Relaxed structures from a DFT study of Ge on In's site in ZnInGaO4 (R3m); ordered model

They can include metastable forms, forms that only their symmetry keeps from distorting, and reference structures, such as a clean host or a free molecule. Many lattices were held, and may come from another functional.

A supercell with the defect (9 Ga, 1 Ge, 8 In, 36 O and 9 Zn atoms, charge +1), relaxed in r2SCAN:
63
Lattice="-4.9757 -8.6182 0 -9.9514 0 0 3.3171 -3.8303 -8.603" pbc="T T T"
O -1.677 -10.497 -8.086
O -0.007 -7.658 -8.051
O -4.954 -4.821 -8.087
O -1.661 -4.793 -8.05
O 1.638 -4.798 -8.067
O -8.296 -10.534 -8.044
O -4.954 -10.521 -8.038
O -3.332 -7.668 -7.996
O -6.614 -7.646 -8.038
O -6.629 -3.829 -6.238
Ga -11.614 -10.558 -6.101
Ga -8.302 -10.54 -6.065
Ga -4.964 -10.536 -6.061
O -6.635 -9.577 -6.063
Ga -9.958 -7.659 -6.076
Ga -6.63 -7.65 -6.061
O -1.66 -6.705 -6.081
Ga -8.271 -4.776 -6.096
Ga -4.998 -4.78 -6.101
Ga -1.66 -4.795 -6.076
O -9.976 -9.589 -6.044
O -3.294 -9.591 -6.007
Ga -3.317 -7.661 -6.047
O -8.295 -6.685 -6.042
O -4.977 -6.677 -6.007
O -3.34 -3.847 -6.044
O 0.015 -3.842 -6.041
O -9.951 -7.662 -4.116
O -3.318 -7.661 -4.1
O -6.638 -7.649 -4.084
O -1.659 -4.787 -4.116
O -8.094 -4.673 -4.09
O -5.179 -4.665 -4.081
O -6.63 -2.153 -4.081
O -3.332 -1.924 -4.089
O 0.008 -1.924 -4.084
In -13.253 -9.6 -3.062
In -9.967 -9.599 -3.063
In -11.606 -6.701 -3.051
In -8.285 -6.678 -3.068
In -4.989 -6.677 -3.062
In -9.926 -3.836 -3.068
Ge -6.631 -3.828 -3.052
In -3.345 -3.832 -3.063
In -6.635 -9.576 -3.013
O -11.605 -8.645 -2.016
O -8.309 -8.606 -1.989
O -4.96 -8.609 -1.985
O -9.923 -5.729 -2.001
O -3.338 -5.728 -2.016
O -6.639 -5.508 -2.047
O -8.09 -2.995 -2.048
O -5.176 -2.988 -2.03
O -1.657 -2.892 -1.989
Zn -11.607 -8.623 -0.03
Zn -8.296 -8.612 -0.016
Zn -4.974 -8.616 -0.005
Zn -9.942 -5.739 -0.002
Zn -6.638 -5.706 -0.045
Zn -3.32 -5.738 -0.029
Zn -8.262 -2.894 -0.045
Zn -5.008 -2.89 -0.014
Zn -1.656 -2.876 -0.016

A supercell with the defect (25 Ga, 1 Ge, 24 In, 100 O and 25 Zn atoms, charge +1), relaxed in r2SCAN:
175
Lattice="-8.2929 -4.7879 8.603 0 9.5758 8.603 -8.2929 4.7879 -8.603" pbc="T T T"
O -8.293 4.788 -6.224
Ga -9.925 3.846 -6.103
Ga -6.66 3.846 -6.103
Ga -8.293 6.673 -6.103
O -9.743 3.951 -4.083
O -6.842 3.951 -4.083
O -8.293 6.463 -4.083
In -13.264 1.918 -3.066
In -3.322 1.918 -3.066
In -9.934 1.951 -3.061
In -6.651 1.951 -3.061
In -11.57 4.785 -3.061
In -5.015 4.785 -3.061
In -9.929 7.628 -3.061
In -6.657 7.628 -3.061
In -8.293 10.528 -3.066
Ge -8.293 4.788 -3.047
O -11.578 2.891 -2.006
O -5.007 2.891 -2.006
O -8.293 3.115 -2.037
O -9.742 5.625 -2.037
O -6.844 5.625 -2.037
O -8.293 8.582 -2.006
Zn -9.952 0.009 -0.003
Zn -6.633 0.009 -0.003
Zn -11.61 2.873 -0.013
Zn -8.293 2.909 -0.024
Zn -4.975 2.873 -0.013
Zn -13.261 5.741 -0.003
Zn -9.92 5.727 -0.024
Zn -6.666 5.727 -0.024
Zn -3.324 5.741 -0.003
Zn -11.602 8.615 -0.003
Zn -8.293 8.618 -0.013
Zn -4.983 8.615 -0.003
O -9.937 1.936 0.544
O -6.648 1.936 0.544
O -11.585 4.79 0.544
O -5.001 4.79 0.544
O -9.941 7.638 0.544
O -6.645 7.638 0.544
O -13.273 1.913 0.565
O -3.312 1.913 0.565
O -8.293 4.788 0.596
O -8.293 10.539 0.565
Ga -11.62 -0.955 2.526
Ga -8.293 -0.952 2.528
Ga -4.966 -0.955 2.526
O -9.96 0.007 2.509
O -6.625 0.007 2.509
Ga -13.283 1.907 2.535
Ga -9.952 1.919 2.532
Ga -6.633 1.919 2.532
Ga -3.302 1.907 2.535
O -11.624 2.865 2.515
O -8.293 2.869 2.537
O -4.961 2.865 2.515
Ga -14.93 4.778 2.526
Ga -11.607 4.785 2.532
Ga -4.978 4.785 2.532
Ga -1.655 4.778 2.526
O -13.267 5.735 2.509
O -9.954 5.747 2.537
O -6.631 5.747 2.537
O -3.318 5.735 2.509
Ga -13.263 7.658 2.528
Ga -9.947 7.66 2.532
Ga -6.638 7.66 2.532
Ga -3.322 7.658 2.528
O -11.6 8.623 2.509
O -8.293 8.635 2.515
O -4.985 8.623 2.509
Ga -11.603 10.541 2.526
Ga -4.982 10.541 2.526
Ga -8.293 10.55 2.535
O -13.302 -0.013 2.564
O -3.284 -0.013 2.564
O -14.955 2.851 2.564
O -1.631 2.851 2.564
Ga -8.293 4.788 2.558
O -9.946 11.526 2.564
O -6.64 11.526 2.564
O -11.637 -0.951 4.48
O -4.948 -0.951 4.48
O -8.293 -0.949 4.479
O -13.292 1.901 4.506
O -9.964 1.915 4.493
O -6.622 1.915 4.493
O -3.293 1.901 4.506
O -14.935 4.761 4.48
O -11.616 4.777 4.493
O -8.293 4.788 4.503
O -4.969 4.777 4.493
O -1.65 4.761 4.48
O -13.261 7.656 4.479
O -9.945 7.672 4.493
O -6.64 7.672 4.493
O -3.325 7.656 4.479
O -11.591 10.554 4.48
O -8.293 10.561 4.506
O -4.995 10.554 4.48
In -8.293 -2.871 5.54
In -14.925 8.617 5.54
In -1.66 8.617 5.54
In -9.963 0.003 5.555
In -6.623 0.003 5.555
In -11.616 2.869 5.576
In -8.293 2.869 5.567
In -4.97 2.869 5.576
In -13.272 5.734 5.555
In -9.955 5.747 5.567
In -6.631 5.747 5.567
In -3.314 5.734 5.555
In -11.602 8.627 5.555
In -8.293 8.625 5.576
In -4.984 8.627 5.555
O -9.963 -1.915 6.602
O -6.623 -1.915 6.602
O -11.652 0.944 6.623
O -8.293 0.948 6.623
O -4.933 0.944 6.623
O -13.302 3.8 6.623
O -9.957 3.827 6.628
O -6.629 3.827 6.628
O -3.284 3.8 6.623
O -14.932 6.693 6.602
O -11.618 6.708 6.623
O -8.293 6.71 6.628
O -4.968 6.708 6.623
O -1.653 6.693 6.602
O -13.262 9.585 6.602
O -9.942 9.62 6.623
O -6.644 9.62 6.623
O -3.323 9.585 6.602
Zn -9.953 -1.918 8.568
Zn -6.633 -1.918 8.568
Zn -8.293 0.948 8.598
Zn -9.953 3.829 8.601
Zn -6.632 3.829 8.601
Zn -14.93 6.703 8.568
Zn -11.618 6.708 8.598
Zn -8.293 6.706 8.601
Zn -4.967 6.708 8.598
Zn -1.655 6.703 8.568
Zn -13.27 9.579 8.568
Zn -3.315 9.579 8.568
O -8.293 -2.855 9.131
O -14.912 8.61 9.131
O -1.673 8.61 9.131
O -9.958 -0.017 9.163
O -6.627 -0.017 9.163
O -11.618 2.868 9.16
O -8.293 2.865 9.157
O -4.968 2.868 9.16
O -13.287 5.748 9.163
O -9.958 5.75 9.157
O -6.627 5.75 9.157
O -3.298 5.748 9.163
O -11.621 8.633 9.163
O -8.293 8.627 9.16
O -4.964 8.633 9.163
O -8.293 0.951 11.111
Ga -8.293 2.871 11.124
O -9.955 3.829 11.11
O -6.631 3.829 11.11
Ga -9.952 5.746 11.124
Ga -6.633 5.746 11.124
O -11.616 6.707 11.111
O -8.293 6.707 11.11
O -4.97 6.707 11.111
O -8.293 2.869 13.075
O -9.955 5.747 13.075
O -6.631 5.747 13.075
O -8.293 4.788 15.207
Zn -8.293 4.788 17.179

A supercell with the defect (9 Ga, 1 Ge, 8 In, 36 O and 9 Zn atoms, charge +1), relaxed in HSE06:
63
Lattice="-4.9688 -8.6062 0 -9.9376 0 0 3.3125 -3.825 -8.6122" pbc="T T T"
O -1.672 -10.485 -8.093
O -0.005 -7.647 -8.054
O -4.948 -4.811 -8.093
O -1.658 -4.785 -8.054
O 1.639 -4.79 -8.072
O -8.283 -10.519 -8.047
O -4.949 -10.507 -8.042
O -3.325 -7.656 -7.998
O -6.606 -7.638 -8.042
O -6.619 -3.822 -6.233
Ga -11.597 -10.543 -6.111
Ga -8.291 -10.525 -6.071
Ga -4.957 -10.522 -6.067
O -6.626 -9.564 -6.061
Ga -9.944 -7.648 -6.082
Ga -6.622 -7.639 -6.067
Ga -3.311 -7.65 -6.053
O -1.656 -6.695 -6.082
Ga -8.258 -4.768 -6.106
Ga -4.991 -4.772 -6.111
Ga -1.657 -4.788 -6.082
O -9.963 -9.577 -6.048
O -3.288 -9.58 -6.016
O -8.282 -6.674 -6.047
O -4.971 -6.665 -6.016
O -3.337 -3.841 -6.048
O 0.017 -3.837 -6.046
O -9.935 -7.652 -4.123
O -3.314 -7.651 -4.108
O -6.628 -7.635 -4.088
O -1.656 -4.779 -4.123
O -8.083 -4.667 -4.093
O -5.169 -4.66 -4.082
O -6.621 -2.148 -4.082
O -3.328 -1.922 -4.093
O 0.012 -1.923 -4.088
In -13.233 -9.587 -3.073
In -9.952 -9.586 -3.075
In -11.589 -6.691 -3.069
In -8.272 -6.668 -3.08
In -4.981 -6.667 -3.073
In -9.911 -3.83 -3.08
Ge -6.621 -3.823 -3.061
In -3.339 -3.826 -3.075
In -6.624 -9.562 -3.027
O -6.628 -5.502 -2.061
O -8.08 -2.989 -2.061
O -11.588 -8.631 -2.035
O -8.295 -8.595 -2.006
O -4.953 -8.597 -2.005
O -9.909 -5.721 -2.021
O -3.331 -5.72 -2.035
O -5.165 -2.983 -2.045
O -1.653 -2.886 -2.006
Zn -11.59 -8.609 -0.039
Zn -8.284 -8.6 -0.025
Zn -4.967 -8.604 -0.017
Zn -9.929 -5.731 -0.013
Zn -6.629 -5.697 -0.049
Zn -3.314 -5.731 -0.039
Zn -8.25 -2.89 -0.049
Zn -5 -2.885 -0.019
Zn -1.653 -2.872 -0.025

A supercell with the defect (9 Ga, 1 Ge, 8 In, 36 O and 9 Zn atoms, charge +1), relaxed in PBEsol:
63
Lattice="-4.9748 -8.6167 0 -9.9497 0 0 3.3166 -3.8296 -8.5971" pbc="T T T"
O -1.675 -10.496 -8.087
O -0.005 -7.656 -8.051
O -4.954 -4.817 -8.088
O -1.659 -4.791 -8.051
O 1.64 -4.796 -8.069
O -8.294 -10.532 -8.044
O -4.954 -10.52 -8.039
O -3.33 -7.665 -7.999
O -6.614 -7.644 -8.039
O -6.627 -3.828 -6.234
Ga -11.611 -10.554 -6.103
Ga -8.3 -10.537 -6.065
Ga -4.963 -10.535 -6.061
O -6.633 -9.576 -6.065
Ga -9.955 -7.657 -6.076
Ga -6.629 -7.649 -6.061
O -1.659 -6.704 -6.084
Ga -8.27 -4.776 -6.099
Ga -4.994 -4.78 -6.103
Ga -1.659 -4.794 -6.076
O -9.973 -9.587 -6.045
O -3.294 -9.59 -6.01
Ga -3.315 -7.659 -6.048
O -8.293 -6.684 -6.042
O -4.976 -6.676 -6.009
O -3.338 -3.845 -6.045
O 0.015 -3.842 -6.042
O -9.949 -7.66 -4.116
O -3.317 -7.66 -4.1
O -6.636 -7.648 -4.084
O -1.659 -4.787 -4.116
O -8.102 -4.678 -4.091
O -5.166 -4.67 -4.081
O -6.628 -2.14 -4.081
O -3.329 -1.922 -4.089
O 0.008 -1.923 -4.084
In -13.25 -9.597 -3.062
In -9.963 -9.595 -3.063
In -11.603 -6.7 -3.052
In -8.284 -6.678 -3.068
In -4.986 -6.677 -3.062
In -9.925 -3.835 -3.068
Ge -6.629 -3.827 -3.05
In -3.341 -3.831 -3.063
In -6.632 -9.574 -3.014
O -11.603 -8.64 -2.015
O -8.307 -8.605 -1.991
O -4.958 -8.607 -1.988
O -9.923 -5.729 -2.001
O -3.334 -5.728 -2.015
O -6.637 -5.52 -2.043
O -8.1 -2.987 -2.043
O -5.162 -2.981 -2.025
O -1.655 -2.891 -1.991
Zn -11.604 -8.619 -0.032
Zn -8.294 -8.61 -0.021
Zn -4.973 -8.614 -0.011
Zn -9.941 -5.737 -0.006
Zn -6.637 -5.707 -0.044
Zn -3.318 -5.737 -0.032
Zn -8.262 -2.892 -0.045
Zn -5.004 -2.888 -0.014
Zn -1.655 -2.875 -0.021
